Relaxed structures: ZrN

The amount of Hf in strained ZrN was varied, by putting it in place of one Zr atom in cells of 32, 16 and 8 atoms. In each cell the atoms and the lattice normal to the strained plane relaxed.

ZrN (Immm), under +3% of biaxial strain in the (110) plane, relaxed in PBEsol:
{"group": "Immm", "cell": {"a": 3.153, "b": 3.315, "c": 4.689}, "sites": [["N", "2a", 0, 0, 0], ["Zr", "2c", 0, 0, 0.5]]}

Hf substituting for Zr in ZrN (Immm), under +3% of biaxial strain in the (110) plane, 6.25% Hf, relaxed in PBEsol:
{"group": "Fmmm", "cell": {"a": 9.377, "b": 12.606, "c": 13.261}, "sites": [["Hf", "4a", 0, 0, 0], ["N", "8d", 0.25, 0, 0.25], ["N", "8e", 0.25, 0.25, 0], ["N", "8f", 0.25, 0.25, 0.25], ["N", "8g", 0.2461, 0, 0], ["N", "16m", 0, 0.1235, 0.123], ["N", "16m", 0, 0.1251, 0.3749], ["Zr", "4b", 0, 0, 0.5], ["Zr", "8c", 0, 0.25, 0.25], ["Zr", "8h", 0, 0.2491, 0.5], ["Zr", "8i", 0, 0, 0.2504], ["Zr", "32p", 0.2491, 0.1252, 0.3747]]}

Hf substituting for Zr in ZrN (Immm), under +3% of biaxial strain in the (110) plane, 12.5% Hf, relaxed in PBEsol:
{"group": "Immm", "cell": {"a": 6.304, "b": 6.631, "c": 9.377}, "sites": [["Hf", "2b", 0, 0.5, 0.5], ["N", "4i", 0, 0, 0.2499], ["N", "4j", 0, 0.5, 0.2533], ["N", "8n", 0.2473, 0.2533, 0.5], ["Zr", "2a", 0, 0, 0], ["Zr", "2c", 0, 0, 0.5], ["Zr", "2d", 0, 0.5, 0], ["Zr", "8k", 0.25, 0.25, 0.25]]}

Hf substituting for Zr in ZrN (Immm), under +3% of biaxial strain in the (110) plane, 25% Hf, relaxed in PBEsol:
8
Lattice="3.3154 0 3.1406 -3.3154 0 3.1406 0 -4.6886 3.1406" pbc="T T T"
Zr -1.658 0 1.57
Zr 1.658 0 1.57
N 0 -4.651 3.141
Hf 0 -2.344 3.141
N 0 -0.037 3.141
N -1.658 -2.344 4.711
N 1.658 -2.344 4.711
Zr 0 -2.344 6.281
